Relaxed structures: PtPdNi2Si2

In PtPdNi2Si2, a fraction x of the Pd atoms was replaced by Co. Every composition used one cell of 12 atoms with 2 of these sites, and the atoms and the lattice relaxed.

PtPdNi2Si2 (P4mm), relaxed in PBEsol (our DFT code):
{"group": "P4mm", "cell": {"a": 3.526, "c": 6.017}, "sites": [["Ni", "2c", 0, 0.5, 0.9997], ["Pd", "1a", 0, 0, 0.3641], ["Pt", "1b", 0.5, 0.5, 0.6364], ["Si", "1a", 0, 0, 0.7552], ["Si", "1b", 0.5, 0.5, 0.2427]]}

PtPdNi2Si2 (P4mm), relaxed in vdW-DF2 (VASP):
{"group": "P4mm", "cell": {"a": 3.688, "c": 6.182}, "sites": [["Ni", "2c", 0, 0.5, 0.0003], ["Pd", "1a", 0, 0, 0.366], ["Pt", "1b", 0.5, 0.5, 0.6328], ["Si", "1a", 0, 0, 0.7587], ["Si", "1b", 0.5, 0.5, 0.2398]]}

PtPdNi2Si2 (P4mm), relaxed in LDA (VASP):
{"group": "P4mm", "cell": {"a": 3.506, "c": 5.98}, "sites": [["Ni", "2c", 0, 0.5, 0.9999], ["Pd", "1a", 0, 0, 0.3637], ["Pt", "1b", 0.5, 0.5, 0.6366], ["Si", "1a", 0, 0, 0.756], ["Si", "1b", 0.5, 0.5, 0.2419]]}

PtPdNi2Si2 (P4mm), relaxed in HSE06 (our DFT code):
{"group": "P4mm", "cell": {"a": 3.53, "c": 6.007}, "sites": [["Ni", "2c", 0, 0.5, 0.9995], ["Pd", "1a", 0, 0, 0.366], ["Pt", "1b", 0.5, 0.5, 0.6352], ["Si", "1a", 0, 0, 0.7572], ["Si", "1b", 0.5, 0.5, 0.2406]]}

PtPdNi2Si2 (P4mm), relaxed in vdW-DF-C09 (SIESTA):
{"group": "P4mm", "cell": {"a": 3.537, "c": 6.076}, "sites": [["Ni", "2c", 0, 0.5, 0.9997], ["Pd", "1b", 0.5, 0.5, 0.3634], ["Pt", "1a", 0, 0, 0.6371], ["Si", "1a", 0, 0, 0.2436], ["Si", "1b", 0.5, 0.5, 0.7544]]}

Pt2CoPdNi4Si4 (I4mm), relaxed in PBEsol (our DFT code):
{"group": "I4mm", "cell": {"a": 4.923, "c": 12.005}, "sites": [["Co", "2a", 0, 0, 0.1791], ["Ni", "8c", 0.249, 0.249, 0.501], ["Pd", "2a", 0, 0, 0.683], ["Pt", "4b", 0, 0.5, 0.3181], ["Si", "2a", 0, 0, 0.369], ["Si", "2a", 0, 0, 0.8796], ["Si", "4b", 0, 0.5, 0.1234]]}

Pt2CoPdNi4Si4 (I4mm), relaxed in vdW-DF2 (VASP):
{"group": "I4mm", "cell": {"a": 5.14, "c": 12.326}, "sites": [["Co", "2a", 0, 0, 0.18], ["Ni", "8c", 0.2489, 0.2489, 0.5016], ["Pd", "2a", 0, 0, 0.6838], ["Pt", "4b", 0, 0.5, 0.3165], ["Si", "2a", 0, 0, 0.3691], ["Si", "2a", 0, 0, 0.8814], ["Si", "4b", 0, 0.5, 0.1222]]}

Pt2CoPdNi4Si4 (I4mm), relaxed in LDA (VASP):
{"group": "I4mm", "cell": {"a": 4.892, "c": 11.938}, "sites": [["Co", "2a", 0, 0, 0.1789], ["Ni", "8c", 0.2489, 0.2489, 0.5011], ["Pd", "2a", 0, 0, 0.6828], ["Pt", "4b", 0, 0.5, 0.3182], ["Si", "2a", 0, 0, 0.3692], ["Si", "2a", 0, 0, 0.88], ["Si", "4b", 0, 0.5, 0.1231]]}

Pt2CoPdNi4Si4 (I4mm), relaxed in HSE06 (our DFT code):
{"group": "I4mm", "cell": {"a": 4.913, "c": 12.028}, "sites": [["Co", "2a", 0, 0, 0.1821], ["Ni", "8c", 0.2485, 0.2485, 0.5006], ["Pd", "2a", 0, 0, 0.684], ["Pt", "4b", 0, 0.5, 0.3171], ["Si", "2a", 0, 0, 0.3691], ["Si", "2a", 0, 0, 0.881], ["Si", "4b", 0, 0.5, 0.1224]]}

Pt2CoPdNi4Si4 (I4mm), relaxed in vdW-DF-C09 (SIESTA):
{"group": "I4mm", "cell": {"a": 4.942, "c": 12.114}, "sites": [["Co", "2a", 0, 0, 0.1785], ["Ni", "8c", 0.249, 0.249, 0.5011], ["Pd", "2a", 0, 0, 0.683], ["Pt", "4b", 0, 0.5, 0.3182], ["Si", "2a", 0, 0, 0.3689], ["Si", "2a", 0, 0, 0.8792], ["Si", "4b", 0, 0.5, 0.1237]]}

PtCoNi2Si2 (P4mm), relaxed in PBEsol (our DFT code):
{"group": "P4mm", "cell": {"a": 3.444, "c": 5.961}, "sites": [["Co", "1b", 0.5, 0.5, 0.3603], ["Ni", "2c", 0, 0.5, 0.0044], ["Pt", "1a", 0, 0, 0.636], ["Si", "1a", 0, 0, 0.2504], ["Si", "1b", 0.5, 0.5, 0.7424]]}

PtCoNi2Si2 (P4mm), relaxed in vdW-DF2 (VASP):
{"group": "P4mm", "cell": {"a": 3.588, "c": 6.12}, "sites": [["Co", "1b", 0.5, 0.5, 0.3622], ["Ni", "2c", 0, 0.5, 0.0059], ["Pt", "1a", 0, 0, 0.6326], ["Si", "1a", 0, 0, 0.248], ["Si", "1b", 0.5, 0.5, 0.7433]]}

PtCoNi2Si2 (P4mm), relaxed in LDA (VASP):
{"group": "P4mm", "cell": {"a": 3.421, "c": 5.929}, "sites": [["Co", "1b", 0.5, 0.5, 0.36], ["Ni", "2c", 0, 0.5, 0.0046], ["Pt", "1a", 0, 0, 0.636], ["Si", "1a", 0, 0, 0.2498], ["Si", "1b", 0.5, 0.5, 0.7429]]}

PtCoNi2Si2 (P4mm), relaxed in HSE06 (our DFT code):
{"group": "P4mm", "cell": {"a": 3.434, "c": 5.966}, "sites": [["Co", "1b", 0.5, 0.5, 0.3652], ["Ni", "2c", 0, 0.5, 0.0035], ["Pt", "1a", 0, 0, 0.6339], ["Si", "1a", 0, 0, 0.249], ["Si", "1b", 0.5, 0.5, 0.7429]]}

PtCoNi2Si2 (P4mm), relaxed in vdW-DF-C09 (SIESTA):
{"group": "P4mm", "cell": {"a": 3.457, "c": 6.016}, "sites": [["Co", "1b", 0.5, 0.5, 0.3595], ["Ni", "2c", 0, 0.5, 0.0048], ["Pt", "1a", 0, 0, 0.6357], ["Si", "1a", 0, 0, 0.251], ["Si", "1b", 0.5, 0.5, 0.7422]]}
